VMn3 (Pm-3m)

This crystal was modelled from VCo3 (Pm-3m) by replacing Co by Mn.

Method
Structure relaxed by r2SCAN in the program VASP. Relaxed separately: PBEsol (VASP), the machine-learned potential MACE-MPA-0 and MS-B86bl (VASP).

Computing times, on virtual CPUs of a shared Intel Xeon server
Method | k-points | One run
r2SCAN (VASP) | 10×10×10 | not given
r2SCAN (GPAW) | 10×10×10 | 2.9 min on 2 CPUs
PBEsol (VASP) | 10×10×10 | not given
r2SCAN+SOC (VASP) | 10×10×10 | not given
rSCAN (GPAW) | 10×10×10 | 2.7 min on 2 CPUs
MS-B86bl (VASP) | 10×10×10 | not given
RPA@PBEsol (VASP) | n/a | not given
MACE-MPA-0 | n/a | under 1 s on 1 CPU
PBEsol+DMFT (w2dynamics) | 18×18×18 | not given
One run is the wall time to compute the 4-atom cell from scratch, at fixed geometry with those k-points, plus any analysis of its bands, orbitals and charges, which differs between methods. The RPA's time for a cell covers about twenty starts of its program, on the primitive cell and several k-meshes, which count as one run. DMFT's k-points and times are for primitive cells, which can have fewer atoms, and one run covers its bands and all the iterations of its loop.

A machine-learned potential finds that this structure, once disturbed, distorts and gains at least 146 meV per atom. The properties listed below are for a state with no moment on Mn. The formation energy's elemental references include antiferromagnetic fcc Mn. The Fermi velocity is from interpolated bands, which at times puts it 10 to 20% too low. MS-B86bl is a meta-GGA “made simple”, meant for molecules on metals. The density of states is a broadened average over interpolated bands, and can be 20% or more from the value at the Fermi level itself.

Structure
The crystal is cubic, Pm-3m (No. 221), with a = 3.548 Å. Its sites are V 1a (0, 0, 0); Mn 3c (0, 1/2, 1/2).

Properties
Formation energy (eV/atom): r2SCAN gives 0.436, PBEsol gives 0.044, MACE-MPA-0 gives −0.033, MS-B86bl gives 0.212
Volume per atom (Å³): r2SCAN gives 11.16, PBEsol gives 11.01, MACE-MPA-0 gives 11.49, MS-B86bl gives 11.19
Bulk modulus (GPa): PBEsol gives 274
Density of states at E_F (states/eV per atom): r2SCAN gives 1.40, PBEsol gives 1.49, MS-B86bl gives 1.37
Highest phonon at Γ (cm⁻¹): PBEsol gives 375, MACE-MPA-0 gives 175
Mean Fermi velocity (10⁵ m/s): r2SCAN gives 3.6, PBEsol gives 3.6, MS-B86bl gives 3.6

It has no band gap in r2SCAN, and the states at the Fermi level are mainly Mn d. Dynamical mean-field theory (PBEsol+DMFT in w2dynamics; U = 6 eV and J = 0.76 eV on Mn d; U = 4.9 eV and J = 0.64 eV on V d) describes the paramagnet at 600 K. Such results depend on U and J. The paramagnet is a Fermi liquid. It has a mass enhancement of 1.8 and unscreened d moments of up to 0.8 μB.

Stability
At 0 K, PBEsol finds no imaginary vibration at the zone centre, though MACE-MPA-0 finds it unstable against strain. In r2SCAN it is unstable against its elements. The RPA's numerical error is about 5 meV per atom in a crystal with a clear gap and 15 in one without (40 in a magnetic metal), or at times three times that, so it doesn't resolve smaller differences. Its formation energies count from magnetic elements whose own energies can be 0.1 to 0.2 eV per atom off. In RPA@PBEsol (VASP), at the r2SCAN geometry and so with some strain energy, this crystal's formation energy from the elements is 0.091 eV/atom.